Relaxed structures: MoReS3Se

Biaxial strain was applied to MoReS3Se in the (0001) plane. Positive strain is tensile. The atoms and the rest of the lattice relaxed, so that the only stress is the imposed one.

MoReS3Se (P3m1), +0.5% biaxial strain in the (0001) plane, relaxed in PBE+D3(BJ):
{"group": "P3m1", "cell": {"a": 3.151, "c": 12.296}, "sites": [["Mo", "1a", 0, 0, 0.2525], ["Re", "1c", "2/3", "1/3", 0.7389], ["S", "1a", 0, 0, 0.6163], ["S", "1c", "2/3", "1/3", 0.1248], ["S", "1c", "2/3", "1/3", 0.3799], ["Se", "1a", 0, 0, 0.8877]]}

MoReS3Se (P3m1), +1% biaxial strain in the (0001) plane, relaxed in PBE+D3(BJ):
{"group": "P3m1", "cell": {"a": 3.167, "c": 12.246}, "sites": [["Mo", "1a", 0, 0, 0.2522], ["Re", "1c", "2/3", "1/3", 0.7392], ["S", "1a", 0, 0, 0.6169], ["S", "1c", "2/3", "1/3", 0.1244], ["S", "1c", "2/3", "1/3", 0.3797], ["Se", "1a", 0, 0, 0.8876]]}

MoReS3Se (P3m1), +1.5% biaxial strain in the (0001) plane, relaxed in PBE+D3(BJ):
{"group": "P3m1", "cell": {"a": 3.182, "c": 12.2}, "sites": [["Mo", "1a", 0, 0, 0.252], ["Re", "1c", "2/3", "1/3", 0.7395], ["S", "1a", 0, 0, 0.6174], ["S", "1c", "2/3", "1/3", 0.1241], ["S", "1c", "2/3", "1/3", 0.3796], ["Se", "1a", 0, 0, 0.8874]]}

MoReS3Se (P3m1), +1.5% biaxial strain in the (0001) plane, other dimensions held, relaxed in PBE+D3(BJ):
{"group": "P3m1", "cell": {"a": 3.182, "c": 12.35}, "sites": [["Mo", "1a", 0, 0, 0.252], ["Re", "1c", "2/3", "1/3", 0.7395], ["S", "1a", 0, 0, 0.6188], ["S", "1c", "2/3", "1/3", 0.1255], ["S", "1c", "2/3", "1/3", 0.3781], ["Se", "1a", 0, 0, 0.8861]]}
